Relaxed structures: Ru3Pt

Biaxial strain was applied to Ru3Pt in the (001) plane. Positive strain is tensile. Indices refer to the conventional cell of the ordered crystal (Imm2). On the hexagonal axes of the simpler crystal in which Ru and Pt aren't told apart, (001) is of the type {10-10}. The atoms and the rest of the lattice relaxed, so that the only stress is the imposed one.

Ru3Pt (Imm2), relaxed in PBE (SIESTA):
{"group": "Imm2", "cell": {"a": 2.747, "b": 8.733, "c": 4.752}, "sites": [["Pt", "2b", 0, 0.5, 0.6694], ["Ru", "2a", 0, 0, 0.6672], ["Ru", "4d", 0, 0.2536, 0.3317]]}

Ru3Pt (Imm2), +0.75% biaxial strain in the (001) plane, relaxed in r2SCAN (VASP):
{"group": "Imm2", "cell": {"a": 2.749, "b": 8.734, "c": 4.701}, "sites": [["Pt", "2b", 0, 0.5, 0.3304], ["Ru", "2a", 0, 0, 0.3326], ["Ru", "4d", 0, 0.2537, 0.6685]]}

Ru3Pt (Imm2), +0.75% biaxial strain in the (001) plane, relaxed in PBEsol (VASP):
{"group": "Imm2", "cell": {"a": 2.732, "b": 8.687, "c": 4.671}, "sites": [["Pt", "2b", 0, 0.5, 0.6693], ["Ru", "2a", 0, 0, 0.6674], ["Ru", "4d", 0, 0.2534, 0.3317]]}

Ru3Pt (Imm2), +0.75% biaxial strain in the (001) plane, relaxed in PBE (SIESTA):
{"group": "Imm2", "cell": {"a": 2.768, "b": 8.798, "c": 4.727}, "sites": [["Pt", "2b", 0, 0.5, 0.6699], ["Ru", "2a", 0, 0, 0.6678], ["Ru", "4d", 0, 0.2536, 0.3312]]}

Ru3Pt (Imm2), +1.5% biaxial strain in the (001) plane, relaxed in r2SCAN (VASP):
{"group": "Imm2", "cell": {"a": 2.77, "b": 8.799, "c": 4.676}, "sites": [["Pt", "2b", 0, 0.5, 0.33], ["Ru", "2a", 0, 0, 0.3321], ["Ru", "4d", 0, 0.2538, 0.6689]]}

Ru3Pt (Imm2), +1.5% biaxial strain in the (001) plane, relaxed in PBEsol (VASP):
{"group": "Imm2", "cell": {"a": 2.753, "b": 8.752, "c": 4.646}, "sites": [["Pt", "2b", 0, 0.5, 0.6697], ["Ru", "2a", 0, 0, 0.6679], ["Ru", "4d", 0, 0.2534, 0.3312]]}

Ru3Pt (Imm2), +1.5% biaxial strain in the (001) plane, relaxed in PBE (SIESTA):
{"group": "Imm2", "cell": {"a": 2.788, "b": 8.864, "c": 4.702}, "sites": [["Pt", "2b", 0, 0.5, 0.3296], ["Ru", "2a", 0, 0, 0.3316], ["Ru", "4d", 0, 0.2537, 0.6694]]}

Ru3Pt (Imm2), +2.25% biaxial strain in the (001) plane, relaxed in r2SCAN (VASP):
{"group": "Imm2", "cell": {"a": 2.79, "b": 8.864, "c": 4.652}, "sites": [["Pt", "2b", 0, 0.5, 0.3296], ["Ru", "2a", 0, 0, 0.3316], ["Ru", "4d", 0, 0.2539, 0.6694]]}

Ru3Pt (Imm2), +2.25% biaxial strain in the (001) plane, relaxed in PBEsol (VASP):
{"group": "Imm2", "cell": {"a": 2.773, "b": 8.817, "c": 4.623}, "sites": [["Pt", "2b", 0, 0.5, 0.3298], ["Ru", "2a", 0, 0, 0.3316], ["Ru", "4d", 0, 0.2535, 0.6693]]}

Ru3Pt (Imm2), +2.25% biaxial strain in the (001) plane, relaxed in PBE (SIESTA):
{"group": "Imm2", "cell": {"a": 2.809, "b": 8.929, "c": 4.678}, "sites": [["Pt", "2b", 0, 0.5, 0.329], ["Ru", "2a", 0, 0, 0.3311], ["Ru", "4d", 0, 0.2538, 0.67]]}

Ru3Pt (Imm2), +2.25% biaxial strain in the (001) plane, other dimensions held, relaxed in r2SCAN (VASP):
{"group": "Imm2", "cell": {"a": 2.79, "b": 8.864, "c": 4.726}, "sites": [["Pt", "2b", 0, 0.5, 0.3301], ["Ru", "2a", 0, 0, 0.3322], ["Ru", "4d", 0, 0.2541, 0.6689]]}

Ru3Pt (Imm2), +2.25% biaxial strain in the (001) plane, other dimensions held, relaxed in PBEsol (VASP):
{"group": "Imm2", "cell": {"a": 2.773, "b": 8.817, "c": 4.695}, "sites": [["Pt", "2b", 0, 0.5, 0.3303], ["Ru", "2a", 0, 0, 0.3322], ["Ru", "4d", 0, 0.2537, 0.6687]]}

Ru3Pt (Imm2), +2.25% biaxial strain in the (001) plane, other dimensions held, relaxed in PBE (SIESTA):
{"group": "Imm2", "cell": {"a": 2.809, "b": 8.929, "c": 4.752}, "sites": [["Pt", "2b", 0, 0.5, 0.3295], ["Ru", "2a", 0, 0, 0.3317], ["Ru", "4d", 0, 0.254, 0.6694]]}
